Relaxed structures: MnAl

Films of MnAl with (101) faces were cut to different thicknesses. Each has the bulk's composition, and bare surfaces. The in-plane lattice was held at the bulk's, and all atoms relaxed.

The (101) surface of MnAl (P4/mmm), 6.4 Å film, spin-polarized, relaxed in PBEsol:
6
Lattice="4.3776 0 0 0 2.7292 0 0 0 17.2677" pbc="T T F"
Al 0.42 1.365 6.39
Mn 2.605 0 6.566
Mn 0.975 0 8.634
Al 3.164 1.365 8.634
Mn 3.722 0 10.701
Al 1.53 1.365 10.877

The (101) surface of MnAl (P4/mmm), 8.5 Å film, spin-polarized, relaxed in PBEsol:
8
Lattice="4.3776 0 0 0 2.7292 0 0 0 19.4016" pbc="T T F"
Al 0.428 1.365 6.375
Mn 2.615 0 6.6
Mn 0.988 0 8.591
Al 3.197 1.365 8.677
Al 1.429 1.365 10.725
Mn 3.638 0 10.811
Mn 2.011 0 12.801
Al 4.198 1.365 13.027

The (101) surface of MnAl (P4/mmm), 10.7 Å film, spin-polarized, relaxed in PBEsol:
10
Lattice="4.3776 0 0 0 2.7292 0 0 0 21.5354" pbc="T T F"
Al 0.413 1.365 6.387
Mn 2.6 0 6.594
Mn 0.978 0 8.609
Al 3.182 1.365 8.664
Mn 3.651 0 10.768
Al 1.462 1.365 10.768
Mn 1.946 0 12.926
Al 4.12 1.365 12.872
Mn 0.325 0 14.942
Al 2.512 1.365 15.149

The (101) surface of MnAl (P4/mmm), 12.8 Å film, spin-polarized, relaxed in PBEsol:
12
Lattice="4.3776 0 0 0 2.7292 0 0 0 23.6693" pbc="T T F"
Al 0.423 1.365 6.391
Mn 2.608 0 6.585
Mn 0.976 0 8.611
Al 3.18 1.365 8.663
Mn 3.656 0 10.777
Al 1.462 1.365 10.762
Mn 1.945 0 12.892
Al 4.139 1.365 12.907
Al 2.421 1.365 15.006
Mn 0.247 0 15.058
Mn 2.993 0 17.084
Al 0.801 1.365 17.278
